SrZrC2 (R3m)

This crystal was modelled from SrZrO2 (R3m; itself made from GdO by substitution) by replacing O by C.

How was it computed?
The geometry is from PBEsol (420 eV cutoff) under symmetry constraints. Values from the machine-learned potential SevenNet-l3i5 follow a separate relaxation.

Computing times, on virtual CPUs of a shared Intel Xeon (Granite Rapids) server
Method | k-points | One run
PBEsol | 11×11×11 | 16 s on 1 CPU
SevenNet-l3i5 | n/a | under 1 s on 1 CPU
One run is the wall time to compute the 4-atom cell from scratch, at fixed geometry with those k-points, plus any analysis of its bands, orbitals and charges, which differs between methods.

A machine-learned potential finds that this structure, once disturbed, distorts and gains at least 686 meV per atom. The density of states is a broadened average over interpolated bands, and can be 20% or more from the value at the Fermi level itself. The formation energy's elemental references include diamond-cubic C. The Fermi velocity is from interpolated bands, which at times puts it 10 to 20% too low.

Where are the atoms?
The crystal is trigonal (R3m). Its primitive cell in POSCAR format:
SrZrC2
1.0
-3.8645 0 0
1.9322 -3.3467 0
1.9322 1.1156 6.1959
C Sr Zr
2 1 1
Direct
0.7854 0.8927 0.6781
0.7103 0.3552 0.0655
0.0021 0.501 0.5031
0.0022 0.0011 0.0033

What does the calculation predict?
Property | PBEsol | SevenNet-l3i5
Formation energy (eV/atom) | 0.750 | 0.653
Volume per atom (Å³) | 20.03 | 20.48
Density of states at E_F (states/eV per atom) | 0.81 | n/a
Highest phonon at Γ (cm⁻¹) | 660 | 676
Mean Fermi velocity (10⁵ m/s) | 2.0 | n/a

It has no band gap in PBEsol, and the states at the Fermi level are mainly C p.

What is known of its stability?
At 0 K, PBEsol finds a vibration that is very soft or unstable. In PBEsol it is unstable against its elements.